Relaxed structures: TaTeSe3

Superlattices of TaTeSe3 and TaTeS3 were built with (100) interfaces. Each has n planes of Se and then n of S, and n was varied. Indices refer to the conventional cell of the ordered crystal (Ama2). On the tetragonal axes of the simpler crystal in which Se and Te aren't told apart, (100) is of the type {001}. Each stands free: its atoms and lattice relaxed, so the two kinds of layer share one in-plane lattice. The two pure crystals are given unstrained, in the same structure.

TaTeSe3 (Ama2), relaxed in PBEsol:
{"group": "Ama2", "cell": {"a": 6.447, "b": 8.445, "c": 8.72}, "sites": [["Se", "4b", 0.25, 0.0839, 0.2238], ["Se", "4b", 0.25, 0.2323, 0.9048], ["Se", "4b", 0.25, 0.3957, 0.2767], ["Ta", "4a", 0, 0, 0.9975], ["Te", "4b", 0.25, 0.2402, 0.5972]]}

TaTeSe3 (Ama2), relaxed in HSE06:
{"group": "Ama2", "cell": {"a": 6.514, "b": 8.459, "c": 8.79}, "sites": [["Se", "4b", 0.25, 0.0867, 0.2225], ["Se", "4b", 0.25, 0.2303, 0.9021], ["Se", "4b", 0.25, 0.3917, 0.278], ["Ta", "4a", 0, 0, 0.9976], ["Te", "4b", 0.25, 0.2427, 0.5998]]}

Ta2Te2Se3S3 (Pm), 1 + 1 superlattice, relaxed in HSE06:
{"group": "Pm", "cell": {"a": 5.883, "b": 6.465, "c": 6.29, "beta": 90.43}, "sites": [["S", "1a", 0.0945, 0, 0.7053], ["S", "1a", 0.3291, 0, 0.1284], ["S", "1a", 0.858, 0, 0.2587], ["Se", "1b", 0.3465, 0.5, 0.8948], ["Se", "1b", 0.6936, 0.5, 0.1387], ["Se", "1b", 0.8794, 0.5, 0.6825], ["Ta", "2c", 0.0105, 0.237, 0.9978], ["Te", "1a", 0.6204, 0, 0.8378], ["Te", "1b", 0.1575, 0.5, 0.3584]]}

Ta2Te2Se3S3 (C2), 2 + 2 superlattice, relaxed in HSE06:
{"group": "C2", "cell": {"a": 8.412, "b": 8.618, "c": 12.884, "beta": 90.12}, "sites": [["S", "4c", 0.0588, 0.7922, 0.3794], ["S", "4c", 0.1104, 0.2082, 0.6216], ["S", "4c", 0.2281, 0.0975, 0.3786], ["Se", "4c", 0.0886, 0.7774, 0.8712], ["Se", "4c", 0.1107, 0.2257, 0.1277], ["Se", "4c", 0.2272, 0.0976, 0.8721], ["Ta", "2a", 0, 0.0037, 0], ["Ta", "2b", 0, 0.0086, 0.5], ["Ta", "4c", 0.0043, 0.0065, 0.7316], ["Te", "4c", 0.2239, 0.3871, 0.382], ["Te", "4c", 0.248, 0.4016, 0.8684]]}

TaTeS3 (Ama2), relaxed in HSE06:
{"group": "Ama2", "cell": {"a": 6.433, "b": 8.884, "c": 9.468}, "sites": [["S", "4b", 0.25, 0.0103, 0.1632], ["S", "4b", 0.25, 0.2022, 0.8953], ["S", "4b", 0.25, 0.3366, 0.3495], ["Ta", "4a", 0, 0, 0.9651], ["Te", "4b", 0.25, 0.232, 0.627]]}
